Relaxed structures: SnPtS2Se2

The amount of Bi in a sheet of SnPtS2Se2 was varied, by putting it in place of one Se atom in cells of 36, 24 and 12 atoms. In each cell the atoms and the in-plane lattice relaxed.

A sheet of SnPtS2Se2, relaxed in PBEsol (VASP):
6
Lattice="6.3559 0 0 0 3.6776 0 0 0 15.8891" pbc="T T F"
Se 4.093 0 6.515
S 1.22 1.839 6.598
Sn 0 0 7.945
Pt 3.178 1.839 7.945
S 5.136 1.839 9.291
Se 2.263 0 9.374

A sheet of SnPtS2Se2, relaxed in LDA (GPAW):
6
Lattice="6.3033 0 0 0 3.6432 0 0 0 15.8891" pbc="T T F"
Se 4.062 0 6.522
S 1.208 1.822 6.605
Sn 0 0 7.945
Pt 3.152 1.822 7.945
S 5.095 1.822 9.284
Se 2.242 0 9.367

Bi substituting for Se in a sheet of SnPtS2Se2, 8.33% Bi, relaxed in PBEsol (VASP):
36
Lattice="6.359 11.0985 0 -12.7179 0 0 0 0 15.8891" pbc="T T F"
Bi -8.84 0 6.171
Se -2.235 0 6.511
Se -8.632 3.727 6.544
Se -2.239 3.701 6.536
Se -2.273 7.371 6.544
Se 4.12 7.397 6.536
S -11.486 1.867 6.599
S -5.107 1.874 6.577
S -5.139 5.543 6.612
S 1.22 5.556 6.612
S -5.127 9.231 6.599
S 1.252 9.225 6.577
Sn -12.696 0 7.941
Sn -6.318 0 7.93
Pt -3.156 1.85 7.938
Sn -6.353 3.696 7.948
Sn 0.006 7.402 7.948
Pt 3.203 9.248 7.938
Pt -9.553 1.901 7.966
Sn 0.01 3.737 8.008
Pt -3.184 5.535 7.962
Pt 3.175 5.563 7.962
Sn -6.349 7.361 8.008
Pt -3.194 9.197 7.966
Se -10.412 0 9.327
S -7.576 1.83 9.254
S -1.204 1.842 9.288
S -7.592 5.53 9.313
S -1.233 5.568 9.313
S -1.217 9.269 9.254
S 5.155 9.257 9.288
Se -4.089 0 9.354
Se -4.087 3.674 9.374
Se 2.272 7.424 9.374
Se -10.51 3.814 9.468
Se -4.151 7.285 9.468

Bi substituting for Se in a sheet of SnPtS2Se2, 12.5% Bi, relaxed in PBEsol (VASP):
24
Lattice="-6.3587 7.4171 0 -6.3587 -7.4171 0 0 0 15.8891" pbc="T T F"
Bi -8.823 0 6.175
Se -2.241 0 6.524
S -5.125 -5.55 6.593
Se -8.607 -3.727 6.553
S -5.105 -1.881 6.597
S -5.105 1.881 6.597
Se -8.607 3.727 6.553
S -5.125 5.55 6.593
Sn -12.701 0 7.944
Sn -6.325 0 7.945
Sn -6.341 -3.681 7.998
Pt -9.554 -1.901 7.965
Pt -3.16 -1.85 7.958
Pt -3.16 1.85 7.958
Pt -9.554 1.901 7.965
Sn -6.341 3.681 7.998
S -7.558 -5.568 9.296
S -7.592 -1.828 9.272
Se -10.417 0 9.323
S -7.592 1.828 9.272
S -7.558 5.568 9.296
Se -4.092 0 9.37
Se -4.141 -3.596 9.462
Se -4.141 3.596 9.462

Bi substituting for Se in a sheet of SnPtS2Se2, 25% Bi, relaxed in PBEsol (VASP):
12
Lattice="6.3412 3.7307 0 -6.3412 3.7307 0 0 0 15.8891" pbc="T T F"
Bi -2.469 3.731 6.191
S 1.279 1.831 6.573
Se 4.1 3.731 6.566
S 1.279 5.631 6.573
Pt 3.176 1.911 7.989
Sn -6.301 3.731 7.957
Sn 0.045 3.731 8.031
Pt 3.176 5.55 7.989
S -1.199 1.858 9.28
Se -4.026 3.731 9.349
S -1.199 5.603 9.28
Se 2.14 3.731 9.556

Bi substituting for Se in a sheet of SnPtS2Se2, 25% Bi, relaxed in LDA (GPAW):
12
Lattice="6.3083 3.6815 0 -6.3083 3.6815 0 0 0 15.8891" pbc="T T F"
Bi -2.411 3.681 6.208
S 1.268 1.815 6.589
Se 4.086 3.681 6.563
S 1.268 5.547 6.589
Pt 3.159 1.885 7.986
Sn -6.27 3.681 7.957
Sn 0.036 3.681 8.022
Pt 3.159 5.478 7.986
S -1.201 1.829 9.275
Se -4.012 3.681 9.344
S -1.201 5.533 9.275
Se 2.118 3.681 9.541
